Relaxed structures: Cu2SSe

One point defect at a time was put into Cu2SSe: Se vacancy (site 1 of 3); Se vacancy (site 3 of 3). The perfect cell has 36 atoms. Its lattice was held, and the atoms relaxed.

Cu2SSe (P3m1), relaxed in PBE (VASP):
{"group": "P3m1", "cell": {"a": 3.886, "c": 17.124}, "sites": [["Cu", "1b", "1/3", "2/3", 0.1146], ["Cu", "1b", "1/3", "2/3", 0.4046], ["Cu", "1b", "1/3", "2/3", 0.7808], ["Cu", "1c", "2/3", "1/3", 0.2169], ["Cu", "1c", "2/3", "1/3", 0.5973], ["Cu", "1c", "2/3", "1/3", 0.8905], ["S", "1a", 0, 0, 0.4378], ["S", "1a", 0, 0, 0.5625], ["S", "1a", 0, 0, 0.9296], ["Se", "1a", 0, 0, 0.0644], ["Se", "1b", "1/3", "2/3", 0.2584], ["Se", "1c", "2/3", "1/3", 0.7425]]}

A neutral Se vacancy (site 1 of 3) in Cu2SSe (P3m1), 36-atom cell, relaxed in PBE (VASP):
{"group": "P31m", "cell": {"a": 6.73, "c": 17.124}, "sites": [["Cu", "3c", 0, 0.3166, 0.8922], ["Cu", "3c", 0, 0.3315, 0.2152], ["Cu", "3c", 0, 0.3334, 0.5982], ["Cu", "3c", 0, 0.6389, 0.1174], ["Cu", "3c", 0, 0.6669, 0.4045], ["Cu", "3c", 0, 0.6714, 0.7863], ["S", "1a", 0, 0, 0.4368], ["S", "1a", 0, 0, 0.562], ["S", "1a", 0, 0, 0.9379], ["S", "2b", "1/3", "2/3", 0.4365], ["S", "2b", "1/3", "2/3", 0.5615], ["S", "2b", "1/3", "2/3", 0.9237], ["Se", "2b", "1/3", "2/3", 0.0596], ["Se", "3c", 0, 0.3372, 0.7416], ["Se", "3c", 0, 0.6679, 0.2569]]}

A neutral Se vacancy (site 3 of 3) in Cu2SSe (P3m1), 36-atom cell, relaxed in PBE (VASP):
{"group": "P31m", "cell": {"a": 6.73, "c": 17.124}, "sites": [["Cu", "1a", 0, 0, 0.0826], ["Cu", "1a", 0, 0, 0.4289], ["Cu", "1a", 0, 0, 0.7902], ["Cu", "2b", "1/3", "2/3", 0.1075], ["Cu", "2b", "1/3", "2/3", 0.4142], ["Cu", "2b", "1/3", "2/3", 0.7798], ["Cu", "3c", 0, 0.5001, 0.2011], ["Cu", "3c", 0, 0.6668, 0.6009], ["Cu", "3c", 0, 0.6676, 0.8888], ["S", "3c", 0, 0.3337, 0.5678], ["S", "3c", 0, 0.3344, 0.4423], ["S", "3c", 0, 0.3348, 0.9238], ["Se", "2b", "1/3", "2/3", 0.2721], ["Se", "3c", 0, 0.3377, 0.0637], ["Se", "3c", 0, 0.6705, 0.7426]]}
